Relaxed structures: Fe8N

Films of Fe8N with (101) faces were cut to different thicknesses. Each has the bulk's composition, and bare surfaces. The in-plane lattice was held at the bulk's, and all atoms relaxed.

Fe8N (I4/mmm), spin-polarized, relaxed in r2SCAN:
{"group": "I4/mmm", "cell": {"a": 5.716, "c": 6.178}, "sites": [["Fe", "4d", 0, 0.5, 0.25], ["Fe", "4e", 0, 0, 0.2981], ["Fe", "8h", 0.2411, 0.2411, 0], ["N", "2a", 0, 0, 0]]}

The (101) surface of Fe8N (I4/mmm), 4.1 Å film, spin-polarized, relaxed in PBEsol:
9
Lattice="4.995 -0.0001 0 -1.888 4.6244 0 0 0 15.4205" pbc="T T F"
Fe 0.801 2.818 6.404
Fe 4.451 0.365 6.635
Fe 1.959 0.383 6.904
Fe 3.493 2.666 6.904
N 1.888 2.087 7.71
Fe 0.282 1.509 8.517
Fe 1.816 3.792 8.517
Fe -0.675 3.81 8.786
Fe 2.975 1.357 9.017

The (101) surface of Fe8N (I4/mmm), 4.1 Å film, spin-polarized, relaxed in r2SCAN:
9
Lattice="5.087 0.0255 0 -1.899 4.7193 0 0 0 15.4205" pbc="T T F"
Fe 0.813 2.897 6.31
Fe 4.494 0.424 6.693
Fe 1.972 0.421 6.823
Fe 3.544 2.76 6.823
N 1.933 2.144 7.71
Fe 0.323 1.529 8.597
Fe 1.894 3.868 8.597
Fe -0.627 3.865 8.727
Fe 3.054 1.391 9.111

The (101) surface of Fe8N (I4/mmm), 8.3 Å film, spin-polarized, relaxed in PBEsol:
18
Lattice="4.995 -0.0001 0 -1.888 4.6244 0 0 0 19.547" pbc="T T F"
Fe 0.799 2.819 6.416
Fe 4.471 0.352 6.707
Fe 1.976 0.352 6.869
Fe 3.528 2.661 6.869
N 1.911 2.072 7.62
Fe 0.382 1.474 8.678
Fe 1.887 3.713 8.678
Fe -0.595 3.755 8.796
Fe 2.978 1.355 8.941
Fe 4.573 0.283 10.606
Fe 1.263 2.507 10.751
Fe 2.174 0.165 10.869
Fe 3.776 2.549 10.869
N -1.243 4.191 11.927
Fe 0.58 1.286 12.678
Fe 2.136 3.601 12.678
Fe 3.08 1.286 12.84
Fe -0.13 3.444 13.131

The (101) surface of Fe8N (I4/mmm), 8.3 Å film, spin-polarized, relaxed in r2SCAN:
18
Lattice="5.087 0.0255 0 -1.899 4.7193 0 0 0 19.547" pbc="T T F"
Fe 0.845 2.876 6.315
Fe 4.555 0.383 6.713
Fe 2.009 0.37 6.759
Fe 3.605 2.745 6.759
N 2.003 2.097 7.581
Fe 0.435 1.505 8.673
Fe -0.571 3.827 8.737
Fe 1.96 3.773 8.673
Fe 3.077 1.376 8.949
Fe 4.622 0.338 10.598
Fe 1.284 2.581 10.81
Fe 2.177 0.184 10.874
Fe 3.841 2.66 10.874
N -1.29 4.31 11.966
Fe 0.603 1.318 12.788
Fe 3.144 1.331 12.834
Fe 2.196 3.688 12.788
Fe -0.132 3.532 13.232

The (101) surface of Fe8N (I4/mmm), 12.4 Å film, spin-polarized, relaxed in PBEsol:
27
Lattice="4.995 -0.0001 0 -1.888 4.6244 0 0 0 23.6734" pbc="T T F"
Fe 0.792 2.824 6.428
Fe 4.463 0.357 6.71
Fe 1.961 0.359 6.864
Fe 3.515 2.673 6.864
N 1.909 2.073 7.625
Fe 0.383 1.477 8.689
Fe 1.884 3.711 8.689
Fe -0.592 3.754 8.786
Fe 2.984 1.351 8.934
Fe 4.567 0.287 10.612
Fe 1.286 2.492 10.79
Fe 2.194 0.162 10.855
Fe 3.786 2.532 10.855
N -1.219 4.175 11.837
Fe 0.658 1.194 12.819
Fe 2.25 3.563 12.819
Fe 3.159 1.234 12.883
Fe -0.123 3.438 13.062
Fe 1.46 2.375 14.74
Fe -1.846 4.596 14.888
Fe 2.56 0.015 14.985
Fe 4.061 2.249 14.985
N 2.535 1.653 16.049
Fe 0.929 1.053 16.809
Fe 2.483 3.366 16.809
Fe -0.019 3.369 16.963
Fe 3.652 0.902 17.246

The (101) surface of Fe8N (I4/mmm), 12.4 Å film, spin-polarized, relaxed in r2SCAN:
27
Lattice="5.087 0.0255 0 -1.899 4.7193 0 0 0 23.6734" pbc="T T F"
Fe 0.869 2.86 6.281
Fe 2.031 0.356 6.718
Fe 4.574 0.37 6.679
Fe 3.626 2.73 6.718
N 2.026 2.082 7.546
Fe 0.467 1.482 8.648
Fe 1.992 3.753 8.648
Fe -0.539 3.806 8.705
Fe 3.107 1.356 8.909
Fe 4.643 0.324 10.585
Fe 2.228 0.164 10.834
Fe 1.338 2.545 10.789
Fe 3.878 2.62 10.834
N -1.22 4.263 11.837
Fe 0.668 1.213 12.839
Fe 2.317 3.669 12.839
Fe 3.208 1.288 12.884
Fe -0.097 3.509 13.089
Fe 1.439 2.477 14.765
Fe 5.085 0.027 14.969
Fe 2.553 0.08 15.026
Fe 4.079 2.351 15.026
N 2.519 1.751 16.128
Fe 0.919 1.103 16.956
Fe -0.029 3.463 16.994
Fe 2.514 3.477 16.956
Fe 3.677 0.973 17.393

The (101) surface of Fe8N (I4/mmm), 16.5 Å film, spin-polarized, relaxed in PBEsol:
36
Lattice="4.995 -0.0001 0 -1.888 4.6244 0 0 0 27.7999" pbc="T T F"
Fe 0.789 2.826 6.431
Fe 4.46 0.359 6.716
Fe 1.957 0.362 6.869
Fe 3.512 2.675 6.869
N 1.906 2.075 7.626
Fe 0.382 1.479 8.694
Fe 1.882 3.712 8.694
Fe -0.594 3.755 8.787
Fe 2.983 1.352 8.935
Fe 4.567 0.288 10.615
Fe 1.284 2.493 10.794
Fe 2.19 0.165 10.851
Fe 3.782 2.535 10.851
N -1.22 4.175 11.839
Fe 0.662 1.188 12.83
Fe 2.258 3.562 12.83
Fe 3.164 1.23 12.874
Fe -0.114 3.432 13.054
Fe 1.451 2.381 14.746
Fe -1.827 4.583 14.926
Fe 2.563 0.001 14.97
Fe 4.075 2.251 14.97
N 2.557 1.638 15.96
Fe 1.036 1.024 16.949
Fe 2.55 3.278 16.949
Fe 0.054 3.32 17.006
Fe 3.654 0.901 17.184
Fe -1.645 4.461 18.865
Fe 1.932 2.058 19.013
Fe -0.545 2.102 19.106
Fe 0.955 4.334 19.106
N -0.569 3.738 20.174
Fe 1.268 0.827 20.931
Fe 2.82 3.138 20.931
Fe 3.76 0.829 21.084
Fe 0.548 2.987 21.368

The (101) surface of Fe8N (I4/mmm), 16.5 Å film, spin-polarized, relaxed in r2SCAN:
36
Lattice="5.087 0.0255 0 -1.899 4.7193 0 0 0 27.7999" pbc="T T F"
Fe 0.9 2.839 6.247
Fe 4.605 0.349 6.648
Fe 2.062 0.335 6.683
Fe 3.657 2.709 6.683
N 2.057 2.061 7.512
Fe 0.499 1.46 8.616
Fe 2.025 3.731 8.616
Fe -0.507 3.784 8.671
Fe 3.138 1.335 8.875
Fe 4.676 0.302 10.554
Fe 2.261 0.143 10.8
Fe 1.369 2.524 10.758
Fe 3.91 2.598 10.8
N -1.188 4.242 11.804
Fe 0.701 1.188 12.811
Fe 2.353 3.647 12.811
Fe 3.243 1.265 12.854
Fe -0.065 3.487 13.055
Fe 1.457 2.464 14.745
Fe -1.851 4.687 14.945
Fe 2.59 0.044 14.989
Fe 4.126 2.33 14.989
N 2.58 1.71 15.996
Fe 1.03 1.089 17
Fe 0.023 3.428 17.042
Fe 2.569 3.38 17
Fe 3.702 0.956 17.246
Fe -1.746 4.616 18.925
Fe 1.898 2.168 19.129
Fe -0.633 2.221 19.183
Fe 0.893 4.492 19.183
N -0.665 3.89 20.288
Fe 1.228 0.897 21.117
Fe 2.821 3.268 21.117
Fe 3.773 0.908 21.152
Fe 0.492 3.113 21.553
